FeCo9 (Amm2)

The starting structure is that of Co (P6_3/mmc), with 1/10 of the Co replaced by Fe in one ordered arrangement.

Structure relaxed by PBE in our DFT code. Also run on that structure: LDA (VASP). Relaxed separately: the machine-learned potential PET-OMat-S.

Computing times, on virtual CPUs of a shared Intel Xeon (Granite Rapids) server
Method | k-points | One run
PBE (our DFT code) | 13×8×13 | 3 min on 16 CPUs
LDA (VASP) | 13×8×13 | not given
PET-OMat-S | n/a | under 1 s on 1 CPU
One run is the wall time to compute the 10-atom cell from scratch, at fixed geometry with those k-points, plus any analysis of its bands, orbitals and charges, which differs between methods.

The density of states is a broadened average over interpolated bands, and can be 20% or more from the value at the Fermi level itself. The spins were started parallel, and another order may lie lower. The k-mesh alone can make changes of about 3% in the density of states, so its trend here is hardly resolved.

The crystal is orthorhombic (Amm2). Its primitive cell in POSCAR format:
FeCo9
1.0
0 -2.4969 0
4.0612 0 0
0 1.2485 10.802
Fe Co
1 9
Direct
0.9334 0.5 0.8667
0.5345 0.5 0.069
0.4676 0 0.9351
0.8662 0 0.7324
0.3324 0.5 0.6648
0.266 0 0.5321
0.7334 0.5 0.4668
0.6665 0 0.333
0.1335 0.5 0.267
0.0666 0 0.1331

Property | Method and value
Formation energy (eV/atom) | PBE gives 0.018, PET-OMat-S gives 0.010
Spin moment per atom (μB) | PBE gives 1.69, LDA gives 1.63
Volume per atom (Å³) | PBE gives 10.95, PET-OMat-S gives 10.76
Bulk modulus (GPa) | PET-OMat-S gives 104
Density of states at E_F (states/eV per atom) | PBE gives 0.94, LDA gives 1.05

It has no band gap in PBE, and the states at the Fermi level are mainly Co d. The force field EAM disagrees on the bulk modulus, giving 182 GPa.

At 0 K, PET-OMat-S finds no imaginary vibration in a supercell of 80 atoms.